Relaxed structures: CdSn2As2

The amount of Mg in CdSn2As2 was varied, by putting it in place of one Cd atom in cells of 35 and 20 atoms. In each cell the atoms and the lattice relaxed.

CdSn2As2 (R-3m), relaxed in LDA (CP2K):
{"group": "R-3m", "cell": {"a": 3.997, "c": 25.347}, "sites": [["As", "6c", 0, 0, 0.3997], ["Cd", "3a", 0, 0, 0], ["Sn", "6c", 0, 0, 0.2098]]}

Mg substituting for Cd in CdSn2As2 (R-3m), 14.3% Mg, relaxed in r2SCAN (VASP):
{"group": "R-3", "cell": {"a": 10.729, "c": 25.922}, "sites": [["As", "6c", 0, 0, 0.4003], ["As", "18f", 0.0471, 0.235, 0.0657], ["As", "18f", 0.0485, 0.2387, 0.2665], ["Cd", "18f", 0.0475, 0.2376, 0.6666], ["Mg", "3a", 0, 0, 0], ["Sn", "6c", 0, 0, 0.2103], ["Sn", "18f", 0.0455, 0.2387, 0.4557], ["Sn", "18f", 0.0477, 0.2382, 0.8771]]}

Mg substituting for Cd in CdSn2As2 (R-3m), 14.3% Mg, relaxed in PBEsol (GPAW):
{"group": "R-3", "cell": {"a": 10.642, "c": 25.496}, "sites": [["As", "6c", 0, 0, 0.3992], ["As", "18f", 0.0474, 0.2365, 0.0651], ["As", "18f", 0.0482, 0.2385, 0.2677], ["Cd", "18f", 0.0478, 0.238, 0.6666], ["Mg", "3a", 0, 0, 0], ["Sn", "6c", 0, 0, 0.2098], ["Sn", "18f", 0.0465, 0.2386, 0.4564], ["Sn", "18f", 0.0476, 0.2383, 0.8765]]}

Mg substituting for Cd in CdSn2As2 (R-3m), 14.3% Mg, relaxed in LDA (CP2K):
{"group": "R-3", "cell": {"a": 10.552, "c": 25.443}, "sites": [["As", "6c", 0, 0, 0.3995], ["As", "18f", 0.0472, 0.8109, 0.0661], ["As", "18f", 0.0479, 0.8094, 0.2672], ["Cd", "18f", 0.0481, 0.8094, 0.6666], ["Mg", "3a", 0, 0, 0], ["Sn", "6c", 0, 0, 0.2101], ["Sn", "18f", 0.047, 0.8085, 0.4562], ["Sn", "18f", 0.0476, 0.8091, 0.8764]]}

Mg substituting for Cd in CdSn2As2 (R-3m), 25% Mg, relaxed in r2SCAN (VASP) (doubtful):
{"group": "R-3m", "cell": {"a": 8.119, "c": 25.8}, "sites": [["As", "6c", 0, 0, 0.4005], ["As", "18h", 0.0052, 0.5026, 0.6008], ["Cd", "9e", 0, 0.5, 0], ["Mg", "3a", 0, 0, 0], ["Sn", "6c", 0, 0, 0.2125], ["Sn", "18h", 0.0004, 0.5002, 0.21]]}

Mg substituting for Cd in CdSn2As2 (R-3m), 25% Mg, relaxed in PBEsol (GPAW):
{"group": "R-3m", "cell": {"a": 8.054, "c": 25.407}, "sites": [["As", "6c", 0, 0, 0.3991], ["As", "18h", 0.0029, 0.5015, 0.6014], ["Cd", "9e", 0, 0.5, 0], ["Mg", "3a", 0, 0, 0], ["Sn", "6c", 0, 0, 0.2111], ["Sn", "18h", 0.0006, 0.5003, 0.2095]]}

Mg substituting for Cd in CdSn2As2 (R-3m), 25% Mg, relaxed in LDA (CP2K):
{"group": "R-3m", "cell": {"a": 7.989, "c": 25.318}, "sites": [["As", "6c", 0, 0, 0.3996], ["As", "18h", 0.0028, 0.5014, 0.6007], ["Cd", "9e", 0, 0.5, 0], ["Mg", "3a", 0, 0, 0], ["Sn", "6c", 0, 0, 0.2109], ["Sn", "18h", 0.0008, 0.5004, 0.2096]]}
